Relaxed structures: Ga2AlAs3

Films of Ga2AlAs3 with (100) faces were cut to different thicknesses. Each has the bulk's composition, and bare surfaces. Indices refer to the conventional cell of the ordered crystal (C2). On the cubic axes of the simpler crystal in which Al and Ga aren't told apart, (100) is of the type {110}. The in-plane lattice was held at the bulk's, and all atoms relaxed.

Ga2AlAs3 (C2), relaxed in PBEsol (GPAW):
{"group": "C2", "cell": {"a": 12.719, "b": 5.688, "c": 8.046, "beta": 108.42}, "sites": [["Al", "4c", 0.1668, 0.8333, 0.8334], ["As", "4c", 0.0004, 0.5838, 0.7501], ["As", "4c", 0.1666, 0.083, 0.5839], ["As", "4c", 0.167, 0.0832, 0.083], ["Ga", "2a", 0, 0.3331, 0], ["Ga", "2b", 0, 0.3334, 0.5], ["Ga", "4c", 0.1666, 0.8335, 0.3335]]}

Ga2AlAs3 (C2), relaxed in LDA (our DFT code):
{"group": "C2", "cell": {"a": 12.549, "b": 5.612, "c": 7.939, "beta": 108.43}, "sites": [["Al", "4c", 0.1666, 0.8333, 0.8331], ["As", "4c", 0.0002, 0.5828, 0.2503], ["As", "4c", 0.1665, 0.0842, 0.5831], ["As", "4c", 0.1665, 0.0829, 0.0836], ["Ga", "2a", 0, 0.333, 0], ["Ga", "2b", 0, 0.3335, 0.5], ["Ga", "4c", 0.1666, 0.8335, 0.3339]]}

The (100) surface of Ga2AlAs3 (C2), 6.0 Å film, relaxed in HSE06 (our DFT code):
12
Lattice="5.683 0 0 0 8.0377 0 0 0 17.0065" pbc="T T F"
As 3.333 2.011 6.266
As 3.333 6.029 6.266
Al 2.107 0.001 6.869
Ga 2.102 4.02 6.864
As 0.272 0.001 8.489
Ga 4.48 2.011 8.503
As 0.272 4.02 8.518
Ga 4.48 6.03 8.503
Ga 2.102 0.001 10.143
Al 2.107 4.02 10.138
As 3.333 2.01 10.741
As 3.333 6.03 10.741

The (100) surface of Ga2AlAs3 (C2), 6.0 Å film, relaxed in PBEsol (GPAW):
12
Lattice="5.6878 0 0 0 8.0459 0 0 0 17.0065" pbc="T T F"
As 3.349 2.015 6.251
As 3.349 6.034 6.251
Al 2.12 0.001 6.882
Ga 2.106 4.024 6.875
As 0.259 0.001 8.482
Ga 4.459 2.013 8.503
As 0.259 4.024 8.525
Ga 4.459 6.036 8.503
Ga 2.106 0.001 10.132
Al 2.12 4.024 10.124
As 3.349 2.01 10.756
As 3.349 6.038 10.756

The (100) surface of Ga2AlAs3 (C2), 6.0 Å film, relaxed in r2SCAN (our DFT code):
12
Lattice="5.6711 0 0 0 8.021 0 0 0 17.0065" pbc="T T F"
As 3.327 2.011 6.27
As 3.327 6.013 6.27
Al 2.101 0.001 6.863
Ga 2.097 4.012 6.864
As 0.273 0.001 8.487
Ga 4.471 2.007 8.503
As 0.273 4.012 8.519
Ga 4.471 6.017 8.503
Ga 2.097 0.001 10.142
Al 2.101 4.012 10.143
As 3.327 2.002 10.736
As 3.327 6.021 10.736

The (100) surface of Ga2AlAs3 (C2), 6.0 Å film, relaxed in LDA (our DFT code):
12
Lattice="5.6119 0 0 0 7.9389 0 0 0 17.0065" pbc="T T F"
As 3.305 1.998 6.287
As 3.305 5.944 6.287
Al 2.086 0.001 6.891
Ga 2.075 3.971 6.894
As 0.254 0.001 8.491
Ga 4.407 1.986 8.503
As 0.254 3.971 8.515
Ga 4.407 5.955 8.503
Ga 2.075 0.001 10.112
Al 2.086 3.971 10.115
As 3.305 1.974 10.72
As 3.305 5.967 10.72

The (100) surface of Ga2AlAs3 (C2), 12.0 Å film, relaxed in HSE06 (our DFT code):
24
Lattice="5.683 0 0 0 8.0377 0 0 0 23.0156" pbc="T T F"
As 3.387 2.011 6.247
As 3.386 6.029 6.243
Al 2.219 0.001 6.949
Ga 2.205 4.02 6.936
Ga 4.624 2.009 8.394
Ga 4.621 6.031 8.391
As 0.369 0.001 8.514
As 0.368 4.02 8.526
Ga 1.805 0.002 10.543
As 3.235 2.015 10.462
Al 1.801 4.022 10.544
As 3.236 6.026 10.463
Ga 4.647 2.011 12.472
Al 4.643 6.03 12.472
As 0.394 4.025 12.552
As 0.393 8.036 12.554
As 3.211 2.013 14.502
As 3.209 6.031 14.489
Ga 1.783 0.005 14.622
Ga 1.78 4.02 14.624
Al 5.061 2.013 16.066
Ga 5.047 6.031 16.08
As 0.545 0.002 16.768
As 0.545 4.023 16.772

The (100) surface of Ga2AlAs3 (C2), 12.0 Å film, relaxed in PBEsol (GPAW):
24
Lattice="5.6878 0 0 0 8.0459 0 0 0 23.0156" pbc="T T F"
As 3.401 2.013 6.228
As 3.401 6.035 6.223
Ga 2.219 4.025 6.948
Al 2.237 0 6.966
Ga 4.62 2.011 8.387
Ga 4.615 6.036 8.385
As 0.364 0 8.512
As 0.363 4.025 8.53
Ga 1.8 0.003 10.544
As 3.232 2.019 10.455
Al 1.798 4.026 10.546
As 3.233 6.031 10.459
Ga 4.644 2.013 12.471
Al 4.642 6.036 12.469
As 0.389 4.03 12.557
As 0.388 8.043 12.56
As 3.207 2.016 14.504
As 3.207 6.037 14.485
Ga 1.776 0.005 14.629
Ga 1.771 4.025 14.631
Al 5.081 2.015 16.05
Ga 5.063 6.037 16.067
As 0.557 0.003 16.788
As 0.557 4.026 16.793

The (100) surface of Ga2AlAs3 (C2), 12.0 Å film, relaxed in r2SCAN (our DFT code):
24
Lattice="5.6711 0 0 0 8.021 0 0 0 23.0156" pbc="T T F"
As 3.382 2.01 6.261
As 3.381 6.013 6.256
Al 2.212 0 6.947
Ga 2.201 4.012 6.941
Ga 4.615 2.004 8.403
Ga 4.611 6.019 8.401
As 0.369 0 8.515
As 0.367 4.012 8.526
Ga 1.801 0.004 10.543
As 3.229 2.01 10.466
Al 1.796 4.012 10.543
As 3.227 6.015 10.467
As 0.393 0 12.549
Ga 4.637 2.006 12.473
As 0.391 4.015 12.549
Al 4.632 6.018 12.473
As 3.204 2.009 14.5
As 3.202 6.019 14.49
Ga 1.779 0.006 14.612
Ga 1.775 4.012 14.615
Al 5.048 2.009 16.069
Ga 5.037 6.018 16.075
As 0.546 -0.001 16.754
As 0.546 4.018 16.759

The (100) surface of Ga2AlAs3 (C2), 12.0 Å film, relaxed in LDA (our DFT code):
24
Lattice="5.6119 0 0 0 7.9389 0 0 0 23.0156" pbc="T T F"
As 3.359 1.996 6.309
As 3.361 5.945 6.302
Al 2.2 0 7.009
Ga 2.185 3.972 7.002
Ga 4.561 1.984 8.436
Ga 4.555 5.956 8.434
As 0.354 0 8.552
As 0.355 3.971 8.557
As 3.197 1.986 10.474
As 3.187 5.958 10.471
Ga 1.777 0.007 10.551
Al 1.775 3.969 10.555
As 0.391 0.003 12.542
Ga 4.583 1.982 12.465
As 0.381 3.97 12.544
Al 4.58 5.958 12.461
As 3.16 1.989 14.464
As 3.161 5.957 14.458
Ga 1.755 0.005 14.58
Ga 1.749 3.972 14.582
Al 5.006 1.989 16.007
Ga 4.991 5.956 16.013
As 0.555 3.983 16.714
As 0.553 7.932 16.706

The (100) surface of Ga2AlAs3 (C2), 18.0 Å film, relaxed in HSE06 (our DFT code):
36
Lattice="5.683 0 0 0 8.0377 0 0 0 29.0247" pbc="T T F"
As 3.419 2.01 6.242
As 3.42 6.029 6.241
Al 2.248 0 6.936
Ga 2.235 4.02 6.922
Ga 4.65 2.008 8.393
Ga 4.648 6.03 8.393
As 0.397 0 8.496
As 0.396 4.02 8.508
Ga 1.838 0.003 10.517
As 3.268 2.015 10.466
Al 1.834 4.021 10.517
As 3.268 6.026 10.471
As 0.409 -0.001 12.513
Ga 4.673 2.01 12.492
As 0.41 4.023 12.511
Al 4.673 6.03 12.491
Ga 1.84 0.003 14.512
As 3.261 2.011 14.516
Ga 1.838 4.022 14.512
As 3.261 6.032 14.509
As 0.409 0.006 16.512
Al 4.673 2.013 16.533
As 0.41 4.02 16.514
Ga 4.673 6.033 16.533
Ga 1.838 0.003 18.508
Al 1.834 4.023 18.508
As 3.268 2.017 18.554
As 3.268 6.028 18.558
As 0.397 0.005 20.528
As 0.396 4.024 20.517
Ga 4.648 2.013 20.631
Ga 4.65 6.035 20.631
Al 2.248 0.005 22.089
Ga 2.235 4.023 22.103
As 3.42 2.015 22.784
As 3.419 6.033 22.783

The (100) surface of Ga2AlAs3 (C2), 18.0 Å film, relaxed in PBEsol (GPAW):
36
Lattice="5.6878 0 0 0 8.0459 0 0 0 29.0247" pbc="T T F"
As 3.436 2.012 6.22
As 3.437 6.035 6.218
Al 2.267 0 6.948
Ga 2.251 4.024 6.93
Ga 4.647 2.011 8.386
Ga 4.643 6.035 8.386
As 0.392 0 8.489
As 0.392 4.024 8.506
Ga 1.836 0.003 10.511
As 3.267 2.018 10.46
Al 1.833 4.025 10.513
As 3.267 6.031 10.466
Ga 4.673 2.012 12.489
As 0.406 4.029 12.508
Al 4.673 6.036 12.488
As 0.405 8.044 12.513
Ga 1.841 0.003 14.512
As 3.263 2.014 14.518
Ga 1.837 4.026 14.512
As 3.263 6.038 14.507
As 0.405 0.008 16.512
Al 4.673 2.016 16.537
As 0.406 4.023 16.517
Ga 4.673 6.039 16.536
Ga 1.836 0.003 18.513
Al 1.833 4.027 18.511
As 3.267 2.02 18.558
As 3.267 6.033 18.565
As 0.392 0.006 20.535
As 0.392 4.028 20.518
Ga 4.643 2.016 20.638
Ga 4.647 6.04 20.639
Al 2.267 0.005 22.076
Ga 2.251 4.027 22.095
As 3.437 2.016 22.806
As 3.436 6.039 22.804

The (100) surface of Ga2AlAs3 (C2), 18.0 Å film, relaxed in r2SCAN (our DFT code):
36
Lattice="5.6711 0 0 0 8.021 0 0 0 29.0247" pbc="T T F"
As 3.414 2.009 6.262
As 3.415 6.012 6.26
Al 2.241 0 6.941
Ga 2.231 4.011 6.933
Ga 4.641 2.004 8.409
Ga 4.638 6.018 8.409
As 0.397 0 8.506
As 0.395 4.011 8.515
Ga 1.835 0.004 10.524
As 3.263 2.01 10.476
Al 1.829 4.011 10.524
As 3.259 6.014 10.48
As 0.41 0.001 12.517
Ga 4.662 2.005 12.497
As 0.408 4.014 12.516
Al 4.662 6.018 12.497
Ga 1.836 0.003 14.512
As 3.252 2.007 14.514
Ga 1.832 4.013 14.512
As 3.252 6.02 14.51
As 0.41 0.005 16.507
Al 4.662 2.008 16.528
As 0.408 4.013 16.509
Ga 4.662 6.022 16.527
Ga 1.835 0.001 18.501
As 3.259 2.012 18.544
Al 1.829 4.015 18.501
As 3.263 6.017 18.548
As 0.397 0.005 20.519
As 0.395 4.015 20.51
Ga 4.638 2.009 20.616
Ga 4.641 6.023 20.616
Al 2.241 0.006 22.084
Ga 2.231 4.015 22.091
As 3.415 2.014 22.765
As 3.414 6.017 22.763

The (100) surface of Ga2AlAs3 (C2), 18.0 Å film, relaxed in LDA (our DFT code):
36
Lattice="5.6119 0 0 0 7.9389 0 0 0 29.0247" pbc="T T F"
As 3.393 1.995 6.342
As 3.395 5.945 6.338
Al 2.23 -0.001 7.033
Ga 2.216 3.971 7.026
Ga 4.588 1.984 8.474
Ga 4.583 5.955 8.475
As 0.382 0 8.573
As 0.383 3.97 8.576
As 3.231 1.985 10.516
As 3.221 5.958 10.517
Ga 1.812 0.006 10.562
Al 1.809 3.969 10.565
As 0.407 0.004 12.54
Ga 4.611 1.982 12.518
As 0.4 3.968 12.54
Al 4.611 5.958 12.517
Ga 1.816 0.003 14.512
As 3.213 1.986 14.511
Ga 1.812 3.972 14.512
As 3.213 5.958 14.513
As 0.407 0.002 16.485
Al 4.611 1.986 16.508
As 0.4 3.976 16.484
Ga 4.611 5.962 16.506
As 3.221 1.987 18.507
Al 1.809 3.976 18.46
As 3.231 5.959 18.508
Ga 1.812 7.938 18.462
As 0.383 3.974 20.449
As 0.382 0.005 20.452
Ga 4.583 1.989 20.55
Ga 4.588 5.96 20.551
Al 2.23 0.006 21.991
Ga 2.216 3.973 21.999
As 3.395 1.999 22.687
As 3.393 5.95 22.683
